LaLu2O4 (Cmcm)

This crystal was modelled from LaSc2O4 (Cmcm) by replacing Sc by Lu.

We optimised the atoms and lattice with plane-wave r2SCAN in our DFT code, keeping the symmetry. For comparison we relaxed it with the hybrid HSE06 (our DFT code) and PBEsol (our DFT code).

Computing times, on virtual CPUs of a shared AMD EPYC server
Method | k-points | One run
r2SCAN (our DFT code) | 10×10×3 | 2.6 min on 1 CPU
PBEsol (our DFT code) | 10×10×3 | 1.9 min on 1 CPU
r2SCAN-L (VASP) | 10×10×3 | not given
r2SCAN (our DFT code, second run) | 10×10×3 | 3 min on 4 CPUs
HSE06 (our DFT code) | 10×10×3 | 3.3 min on 12 CPUs
One run is the wall time to compute the 14-atom cell from scratch, at fixed geometry with those k-points, plus any analysis of its bands, orbitals and charges, which differs between methods.

HSE06 tends to make a metal's bands too wide and its moments too large, so a GGA is often nearer to measurement. The density of states is a broadened average over interpolated bands, and can be 20% or more from the value at the Fermi level itself.

Property | Method and value
Formation energy (eV/atom) | r2SCAN gives −3.537, HSE06 gives −3.337, PBEsol gives −3.332
Volume per atom (Å³) | r2SCAN gives 14.10, HSE06 gives 14.14, PBEsol gives 13.81
Bulk modulus (GPa) | r2SCAN gives 157, PBEsol gives 158
Density of states within 0.4 eV of E_F (states/eV per atom) | r2SCAN gives 0.21, HSE06 gives 0.11, PBEsol gives 0.24

It has no band gap in r2SCAN, and the states at the Fermi level are mainly Lu d and La d. It has none in HSE06 either.

At 0 K, PBEsol finds no imaginary vibration at the zone centre, though the machine-learned potential SevenNet-0 finds it unstable, with imaginary vibration at the zone centre (down to 45i cm⁻¹).

The crystal is orthorhombic (Cmcm). Its primitive cell in fractional coordinates:
a, b, c = 5.723, 5.723, 10.914 Å; α, β, γ = 90°, 90°, 146.49°
O 0 0 0
O 0 0 0.5
O 0.5472 0.4528 0.25
O 0.4528 0.5472 0.75
O 0.7329 0.2671 0.6093
O 0.2671 0.7329 0.3907
O 0.2671 0.7329 0.1093
O 0.7329 0.2671 0.8907
Lu 0.6316 0.3684 0.0701
Lu 0.3684 0.6316 0.9299
Lu 0.3684 0.6316 0.5701
Lu 0.6316 0.3684 0.4299
La 0.8813 0.1187 0.25
La 0.1187 0.8813 0.75